Computed properties of MgCd4S5 (I-4m2)

This crystal was modelled from MgCd4Se5 (I-4m2; itself made from MgHg4Te5 by substitution) by replacing Se by S.

Structure relaxed by PBEsol in the program VASP. Also run on that structure: r2SCAN (VASP). Relaxed separately: the machine-learned potential PET-OMat-S.

Computing times, on virtual CPUs of a shared server
Method | k-points | One run
PBEsol (VASP) | 6×6×6 | 4.2 min on 1 CPU
r2SCAN (VASP) | 6×6×6 | 26 min on 2 CPUs
PET-OMat-S | n/a | under 1 s on 1 CPU
One run is the wall time to compute the 10-atom cell from scratch, at fixed geometry with those k-points, plus any analysis of its bands, orbitals and charges, which differs between methods.

The formation energy's elemental references include the S8 molecule.

The crystal is tetragonal, I-4m2 (No. 119), with a = 4.106 Å, c = 28.853 Å. Its sites are Mg 2b (0, 0, 1/2); S 2c (0, 1/2, 1/4), 4f (1/2, 0, 0.1483), 4f (0, 1/2, 0.0463); Cd 4e (0, 0, 0.0973), 4e (0, 0, 0.3009). Mg has 4 S at 2.45 Å; Cd has 4 S at 2.52 to 2.53 Å.

At 0 K, PET-OMat-S finds no imaginary vibration in a supercell of 40 atoms.

Property | Method and value
Band gap (eV) | PBEsol gives 1.35, r2SCAN gives 1.94
Formation energy (eV/atom) | PBEsol gives −0.778, PET-OMat-S gives −0.801
Volume per atom (Å³) | PBEsol gives 24.33, PET-OMat-S gives 25.51
Bulk modulus (GPa) | PET-OMat-S gives 54
Harmonic-mean electron mass (m_e) | PBEsol gives 0.150
Harmonic-mean hole mass (m_e) | PBEsol gives 0.37

In PBEsol the gap is direct; the valence edge is mainly S p; the conduction edge is mainly Cd s and S s. Local-orbital optB88-vdW in the program CP2K has no result, as it failed a test of convergence.